Relaxed structures: RbNiCl3

Biaxial strain was applied to RbNiCl3 in the (0001) plane. Positive strain is tensile. The atoms and the rest of the lattice relaxed, so that the only stress is the imposed one.

RbNiCl3 (P63/mmc), -1% biaxial strain in the (0001) plane, spin-polarized, relaxed in PBEsol (VASP):
{"group": "P6_3/mmc", "cell": {"a": 6.807, "c": 5.831}, "sites": [["Cl", "6h", 0.1579, 0.3157, 0.25], ["Ni", "2a", 0, 0, 0], ["Rb", "2d", "1/3", "2/3", 0.75]]}

RbNiCl3 (P63/mmc), -2% biaxial strain in the (0001) plane, spin-polarized, relaxed in PBEsol (VASP):
{"group": "P6_3/mmc", "cell": {"a": 6.738, "c": 5.85}, "sites": [["Cl", "6h", 0.1589, 0.3179, 0.25], ["Ni", "2a", 0, 0, 0], ["Rb", "2d", "1/3", "2/3", 0.75]]}

RbNiCl3 (P63/mmc), -3% biaxial strain in the (0001) plane, spin-polarized, relaxed in PBEsol (VASP):
{"group": "P6_3/mmc", "cell": {"a": 6.669, "c": 5.871}, "sites": [["Cl", "6h", 0.1599, 0.3199, 0.25], ["Ni", "2a", 0, 0, 0], ["Rb", "2d", "1/3", "2/3", 0.75]]}

RbNiCl3 (P63/mmc), -3% biaxial strain in the (0001) plane, other dimensions held, spin-polarized, relaxed in PBEsol (VASP):
{"group": "P6_3/mmc", "cell": {"a": 6.669, "c": 5.811}, "sites": [["Cl", "6h", 0.1605, 0.3211, 0.25], ["Ni", "2a", 0, 0, 0], ["Rb", "2d", "1/3", "2/3", 0.75]]}
